Cs2AgInBr2Cl4 (I4/mmm)

Cs2AgInBr2Cl4 was modelled from Cs2AgInBr6 (Fm-3m) by replacing 66.7% of the Br by Cl in an ordered pattern.

We optimised the atoms and lattice with plane-wave PBEsol in VASP, keeping the symmetry. We then ran the hybrid HSE06 (VASP) on the result. For comparison we relaxed it with the machine-learned potential MACE-MPA-0.

Computing times, on virtual CPUs of a shared server
Method | k-points | One run
PBEsol (VASP) | 4×4×4 | not given
r2SCAN (GPAW) | 4×4×4 | 2.9 min on 8 CPUs
HSE06 (VASP) | 2×2×2 | not given
MACE-MPA-0 | n/a | under 1 s on 1 CPU
One run is the wall time to compute the 10-atom cell from scratch, at fixed geometry with those k-points, plus any analysis of its bands, orbitals and charges, which differs between methods.

The formation energy's elemental references include the Br2 molecule.

{"space_group": "I4/mmm (No. 139)", "abc_angstrom": [7.38, 7.38, 10.831], "angles": [90, 90, 90], "sites": [["Cl", "8h", 0.2428, 0.2428, 0], ["Br", "4e", 0, 0, 0.2482], ["Ag", "2b", 0, 0, 0.5], ["In", "2a", 0, 0, 0], ["Cs", "4d", 0, 0.5, 0.25]]}

Property | PBEsol | HSE06 | MACE-MPA-0
Band gap (eV) | 0.42 | 1.77 | n/a
Formation energy (eV/atom) | −1.385 | n/a | −1.439
Volume per atom (Å³) | 29.50 | n/a | 32.48
Bulk modulus (GPa) | 30 | n/a | 18
Harmonic-mean electron mass (m_e) | 0.230 | n/a | n/a

In PBEsol the gap is direct; the valence edge is mainly Ag d and Br p; the conduction edge is mainly In s and Ag s. mBJ in the program VASP has no result, as it failed a test of convergence.

At 0 K, PBEsol finds no imaginary vibration at the zone centre, though local-orbital RPBE in the program SIESTA finds a vibration that is very soft or unstable.